Relaxed structures: CuPN2

In CuPN2, one P atom in 8 was replaced by Al, Ni or Ga. All runs used one cell of 32 atoms, in which the atoms and the lattice relaxed.

CuPN2 (I-42d), relaxed in r2SCAN+D4:
{"group": "I-42d", "cell": {"a": 4.444, "c": 7.672}, "sites": [["Cu", "4a", 0, 0, 0], ["N", "8d", 0.1668, 0.25, 0.625], ["P", "4b", 0, 0, 0.5]]}

Al substituting for P in CuPN2 (I-42d), 1 in 8, spin-polarized, relaxed in r2SCAN:
{"group": "I-4", "cell": {"a": 6.321, "c": 15.608}, "sites": [["Al", "2d", 0, 0.5, 0.75], ["Cu", "4e", 0, 0, 0.2482], ["Cu", "4f", 0, 0.5, 0.5076], ["Cu", "8g", 0.2439, 0.7453, 0.6285], ["N", "8g", 0.0329, 0.2171, 0.0578], ["N", "8g", 0.0396, 0.7058, 0.3141], ["N", "8g", 0.0422, 0.7302, 0.8199], ["N", "8g", 0.0486, 0.2051, 0.5622], ["P", "2a", 0, 0, 0], ["P", "2b", 0, 0, 0.5], ["P", "2c", 0, 0.5, 0.25], ["P", "8g", 0.2389, 0.2488, 0.1229]]}

Al substituting for P in CuPN2 (I-42d), 1 in 8, spin-polarized, relaxed in PBEsol:
{"group": "I-4", "cell": {"a": 6.256, "c": 15.763}, "sites": [["Al", "2d", 0, 0.5, 0.75], ["Cu", "4e", 0, 0, 0.2503], ["Cu", "4f", 0, 0.5, 0.506], ["Cu", "8g", 0.2439, 0.7483, 0.6275], ["N", "8g", 0.0299, 0.2195, 0.0581], ["N", "8g", 0.0378, 0.7087, 0.314], ["N", "8g", 0.0378, 0.7339, 0.8198], ["N", "8g", 0.0455, 0.2083, 0.5623], ["P", "2a", 0, 0, 0], ["P", "2b", 0, 0, 0.5], ["P", "2c", 0, 0.5, 0.25], ["P", "8g", 0.2392, 0.2476, 0.1231]]}

Ni substituting for P in CuPN2 (I-42d), 1 in 8, spin-polarized, relaxed in r2SCAN:
{"group": "I-4", "cell": {"a": 6.309, "c": 15.685}, "sites": [["Cu", "4e", 0, 0, 0.2482], ["Cu", "4f", 0, 0.5, 0.5103], ["Cu", "8g", 0.2392, 0.7429, 0.6325], ["N", "8g", 0.0278, 0.2189, 0.0574], ["N", "8g", 0.0389, 0.7054, 0.3144], ["N", "8g", 0.0418, 0.739, 0.8217], ["N", "8g", 0.0513, 0.2042, 0.562], ["Ni", "2d", 0, 0.5, 0.75], ["P", "2a", 0, 0, 0], ["P", "2b", 0, 0, 0.5], ["P", "2c", 0, 0.5, 0.25], ["P", "8g", 0.2354, 0.2508, 0.1215]]}

Ni substituting for P in CuPN2 (I-42d), 1 in 8, spin-polarized, relaxed in PBEsol (doubtful):
{"group": "I-4", "cell": {"a": 6.255, "c": 15.756}, "sites": [["Cu", "4e", 0, 0, 0.247], ["Cu", "4f", 0, 0.5, 0.5094], ["Cu", "8g", 0.238, 0.7425, 0.6292], ["N", "8g", 0.0271, 0.2209, 0.0579], ["N", "8g", 0.0367, 0.7092, 0.314], ["N", "8g", 0.0378, 0.739, 0.8208], ["N", "8g", 0.0472, 0.2074, 0.5622], ["Ni", "2d", 0, 0.5, 0.75], ["P", "2a", 0, 0, 0], ["P", "2b", 0, 0, 0.5], ["P", "2c", 0, 0.5, 0.25], ["P", "8g", 0.237, 0.251, 0.1224]]}

Ga substituting for P in CuPN2 (I-42d), 1 in 8, spin-polarized, relaxed in r2SCAN:
{"group": "I-4", "cell": {"a": 6.329, "c": 15.654}, "sites": [["Cu", "4e", 0, 0, 0.25], ["Cu", "4f", 0, 0.5, 0.5078], ["Cu", "8g", 0.2451, 0.7493, 0.6278], ["Ga", "2d", 0, 0.5, 0.75], ["N", "8g", 0.0322, 0.2177, 0.0573], ["N", "8g", 0.0391, 0.7367, 0.8219], ["N", "8g", 0.041, 0.7053, 0.3142], ["N", "8g", 0.0495, 0.2047, 0.5621], ["P", "2a", 0, 0, 0], ["P", "2b", 0, 0, 0.5], ["P", "2c", 0, 0.5, 0.25], ["P", "8g", 0.2379, 0.2486, 0.1223]]}

Ga substituting for P in CuPN2 (I-42d), 1 in 8, spin-polarized, relaxed in PBEsol:
{"group": "I-4", "cell": {"a": 6.268, "c": 15.789}, "sites": [["Cu", "4e", 0, 0, 0.2507], ["Cu", "4f", 0, 0.5, 0.5064], ["Cu", "8g", 0.2449, 0.7513, 0.6262], ["Ga", "2d", 0, 0.5, 0.75], ["N", "8g", 0.0301, 0.22, 0.0576], ["N", "8g", 0.0351, 0.7396, 0.8216], ["N", "8g", 0.039, 0.7085, 0.3139], ["N", "8g", 0.0458, 0.2079, 0.5624], ["P", "2a", 0, 0, 0], ["P", "2b", 0, 0, 0.5], ["P", "2c", 0, 0.5, 0.25], ["P", "8g", 0.2386, 0.2478, 0.1226]]}

Ga substituting for P in CuPN2 (I-42d), 1 in 8, spin-polarized, relaxed in r2SCAN+D4:
{"group": "I-4", "cell": {"a": 6.304, "c": 15.611}, "sites": [["Cu", "4e", 0, 0, 0.2505], ["Cu", "4f", 0, 0.5, 0.5075], ["Cu", "8g", 0.2451, 0.7499, 0.6275], ["Ga", "2d", 0, 0.5, 0.75], ["N", "8g", 0.0318, 0.218, 0.0573], ["N", "8g", 0.0384, 0.7371, 0.8219], ["N", "8g", 0.0409, 0.7057, 0.3141], ["N", "8g", 0.049, 0.2052, 0.5622], ["P", "2a", 0, 0, 0], ["P", "2b", 0, 0, 0.5], ["P", "2c", 0, 0.5, 0.25], ["P", "8g", 0.238, 0.2484, 0.1223]]}
